Relaxed structures: Ti3Mo2Al

In Ti3Mo2Al, a fraction x of the Mo atoms was replaced by W. Every composition used one cell of 12 atoms with 4 of these sites, and the atoms and the lattice relaxed.

Ti3Mo2Al (P4/mmm), relaxed in BEEF-vdW (VASP):
{"group": "P4/mmm", "cell": {"a": 3.245, "c": 9.196}, "sites": [["Al", "1d", 0.5, 0.5, 0.5], ["Mo", "2h", 0.5, 0.5, 0.1727], ["Ti", "1a", 0, 0, 0], ["Ti", "2g", 0, 0, 0.3228]]}

Ti3Mo2Al (P4/mmm), relaxed in HSEsol (our DFT code):
{"group": "P4/mmm", "cell": {"a": 3.204, "c": 9.099}, "sites": [["Al", "1d", 0.5, 0.5, 0.5], ["Mo", "2h", 0.5, 0.5, 0.1731], ["Ti", "1a", 0, 0, 0], ["Ti", "2g", 0, 0, 0.3178]]}

Ti6Mo3WAl2 (I4mm), relaxed in PBEsol (our DFT code):
{"group": "I4mm", "cell": {"a": 4.534, "c": 18.261}, "sites": [["Al", "2a", 0, 0, 0.25], ["Al", "2a", 0, 0, 0.7503], ["Mo", "2a", 0, 0, 0.4129], ["Mo", "2a", 0, 0, 0.5867], ["Mo", "2a", 0, 0, 0.9149], ["Ti", "4b", 0, 0.5, 0.1611], ["Ti", "4b", 0, 0.5, 0.3394], ["Ti", "4b", 0, 0.5, 0.4997], ["W", "2a", 0, 0, 0.0848]]}

Ti6Mo3WAl2 (I4mm), relaxed in BEEF-vdW (VASP):
{"group": "I4mm", "cell": {"a": 4.587, "c": 18.435}, "sites": [["Al", "2a", 0, 0, 0.2499], ["Al", "2a", 0, 0, 0.7503], ["Mo", "2a", 0, 0, 0.4124], ["Mo", "2a", 0, 0, 0.5871], ["Mo", "2a", 0, 0, 0.9148], ["Ti", "4b", 0, 0.5, 0.1621], ["Ti", "4b", 0, 0.5, 0.3384], ["Ti", "4b", 0, 0.5, 0.4997], ["W", "2a", 0, 0, 0.085]]}

Ti6Mo3WAl2 (I4mm), relaxed in r2SCAN+SOC (our DFT code):
{"group": "I4mm", "cell": {"a": 4.568, "c": 18.423}, "sites": [["Al", "2a", 0, 0, 0.2499], ["Al", "2a", 0, 0, 0.7502], ["Mo", "2a", 0, 0, 0.4121], ["Mo", "2a", 0, 0, 0.5874], ["Mo", "2a", 0, 0, 0.9151], ["Ti", "4b", 0, 0.5, 0.161], ["Ti", "4b", 0, 0.5, 0.3395], ["Ti", "4b", 0, 0.5, 0.4998], ["W", "2a", 0, 0, 0.0848]]}

Ti3MoWAl (I4/mmm), relaxed in PBEsol (our DFT code):
{"group": "I4/mmm", "cell": {"a": 4.532, "c": 18.307}, "sites": [["Al", "2a", 0, 0, 0], ["Al", "2b", 0, 0, 0.5], ["Mo", "4e", 0, 0, 0.1641], ["Ti", "4d", 0, 0.5, 0.25], ["Ti", "8g", 0, 0.5, 0.0887], ["W", "4e", 0, 0, 0.3359]]}

Ti3MoWAl (I4/mmm), relaxed in BEEF-vdW (VASP):
{"group": "I4/mmm", "cell": {"a": 4.584, "c": 18.479}, "sites": [["Al", "2a", 0, 0, 0], ["Al", "2b", 0, 0, 0.5], ["Mo", "4e", 0, 0, 0.1639], ["Ti", "4d", 0, 0.5, 0.25], ["Ti", "8g", 0, 0.5, 0.0878], ["W", "4e", 0, 0, 0.3362]]}

Ti3MoWAl (I4/mmm), relaxed in r2SCAN+SOC (our DFT code):
{"group": "I4/mmm", "cell": {"a": 4.57, "c": 18.434}, "sites": [["Al", "2a", 0, 0, 0], ["Al", "2b", 0, 0, 0.5], ["Mo", "4e", 0, 0, 0.1638], ["Ti", "4d", 0, 0.5, 0.25], ["Ti", "8g", 0, 0.5, 0.089], ["W", "4e", 0, 0, 0.3364]]}

Ti3MoWAl (I4/mmm), relaxed in HSE06 (our DFT code):
{"group": "I4/mmm", "cell": {"a": 4.561, "c": 18.448}, "sites": [["Al", "2a", 0, 0, 0], ["Al", "2b", 0, 0, 0.5], ["Mo", "4e", 0, 0, 0.1633], ["Ti", "4d", 0, 0.5, 0.25], ["Ti", "8g", 0, 0.5, 0.0901], ["W", "4e", 0, 0, 0.3369]]}

Ti3MoWAl (I4/mmm), relaxed in HSEsol (our DFT code):
{"group": "I4/mmm", "cell": {"a": 4.534, "c": 18.267}, "sites": [["Al", "2a", 0, 0, 0], ["Al", "2b", 0, 0, 0.5], ["Mo", "4e", 0, 0, 0.1635], ["Ti", "4d", 0, 0.5, 0.25], ["Ti", "8g", 0, 0.5, 0.0903], ["W", "4e", 0, 0, 0.3368]]}

Ti6MoW3Al2 (I4mm), relaxed in PBEsol (our DFT code):
{"group": "I4mm", "cell": {"a": 4.531, "c": 18.344}, "sites": [["Al", "2a", 0, 0, 0.2502], ["Al", "2a", 0, 0, 0.75], ["Mo", "2a", 0, 0, 0.9129], ["Ti", "4b", 0, 0.5, 0.1619], ["Ti", "4b", 0, 0.5, 0.3387], ["Ti", "4b", 0, 0.5, 0.4997], ["W", "2a", 0, 0, 0.0866], ["W", "2a", 0, 0, 0.4151], ["W", "2a", 0, 0, 0.5846]]}

Ti6MoW3Al2 (I4mm), relaxed in BEEF-vdW (VASP):
{"group": "I4mm", "cell": {"a": 4.584, "c": 18.506}, "sites": [["Al", "2a", 0, 0, 0.2502], ["Al", "2a", 0, 0, 0.7499], ["Mo", "2a", 0, 0, 0.9126], ["Ti", "4b", 0, 0.5, 0.1627], ["Ti", "4b", 0, 0.5, 0.3378], ["Ti", "4b", 0, 0.5, 0.4998], ["W", "2a", 0, 0, 0.0871], ["W", "2a", 0, 0, 0.415], ["W", "2a", 0, 0, 0.5847]]}

Ti6MoW3Al2 (I4mm), relaxed in r2SCAN+SOC (our DFT code):
{"group": "I4mm", "cell": {"a": 4.571, "c": 18.444}, "sites": [["Al", "2a", 0, 0, 0.2501], ["Al", "2a", 0, 0, 0.7499], ["Mo", "2a", 0, 0, 0.9121], ["Ti", "4b", 0, 0.5, 0.1616], ["Ti", "4b", 0, 0.5, 0.3389], ["Ti", "4b", 0, 0.5, 0.4998], ["W", "2a", 0, 0, 0.0875], ["W", "2a", 0, 0, 0.4157], ["W", "2a", 0, 0, 0.5841]]}
